Crystal record: CsLiMgTe2 (I-4m2)

This crystal was built from KLiMgTe2 (I-4m2) by replacing K by Cs.

How was it computed?
We optimised the atoms and lattice with plane-wave r2SCAN in VASP, keeping the symmetry. We then ran G0W0@HSE06 (VASP) on the result.

Computing times, on virtual CPUs of a shared Intel Xeon server
Method | k-points | One run
r2SCAN (VASP) | 5×5×5 | not given
SCAN+rVV10 (VASP) | 5×5×5 | not given
rSCAN (GPAW) | 5×5×5 | 4.9 min on 4 CPUs
HSE06 (VASP) | 3×3×3 | not given
RS-DDH (VASP) | 3×3×3 | not given
G0W0@HSE06 (VASP) | 3×3×3 | not given
QSGW (VASP) | 2×2×2 | not given
One run is the wall time to compute the 5-atom cell from scratch, at fixed geometry with those k-points, plus any analysis of its bands, orbitals and charges, which differs between methods. One run of RS-DDH (VASP) leaves out the run for its permittivity.

The G0W0@HSE06 k-mesh misses a band edge, which was reached by a step of 0.18 eV along the r2SCAN bands. Spin-orbit coupling is left out of the gap, though the crystal holds Te. A mobility here is the drift mobility that phonons alone allow, with no impurities, defects or alloy disorder; a Hall mobility can be 0.6 to 2 times that. It is from the Boltzmann equation at the r2SCAN geometry, with bands fitted to a separate HSE06 run and spin–orbit coupling added. The phonons and couplings are PBEsol's, as the program for them takes no meta-GGA. The phonons are adjusted to match the speeds of sound and zone-centre vibrations of r2SCAN (VASP), and PBEsol's permittivity is lowered by a rule tuned to measured ones. In tests with r2SCAN the mobility was 0.7 to 1.2 times the highest measured one for the purest crystals (Si, Ge, GaAs and InP). Across 33 crystals this ratio was typically 1.3, as it was with PBEsol, and between 0.8 and 5 in four cases out of five. A change of under about 10% can be numerical. For electrons, two kinds of valley lie so close in energy that HSE06's usual error could change the mobility greatly.

Where are the atoms?
The crystal is tetragonal (I-4m2). Its primitive cell in POSCAR format:
CsLiMgTe2
1.0
0 -4.6504 0
-4.6504 0 0
2.3252 -2.3252 -7.8817
Li Mg Cs Te
1 1 1 2
Direct
0.25 0.25 0.5
0.75 0.75 0.5
0 0 0
0.3509 0.6491 0.2981
0.6491 0.3509 0.7019

What is known of its stability?
At 0 K, r2SCAN finds no imaginary vibration at the zone centre.

What does the calculation predict?
Property | r2SCAN | G0W0@HSE06
Band gap (eV) | 2.93 | 4.09
Formation energy (eV/atom) | −1.282 | n/a
Volume per atom (Å³) | 34.09 | n/a
Electron mobility at 300 K (mean over directions), in cm²/(V s) | 75.1 | n/a

In r2SCAN the gap is indirect; the valence edge is mainly Te p. QSGW tends to overestimate gaps. The self-consistent QSGW in the program VASP gives a band gap of 4.19 eV.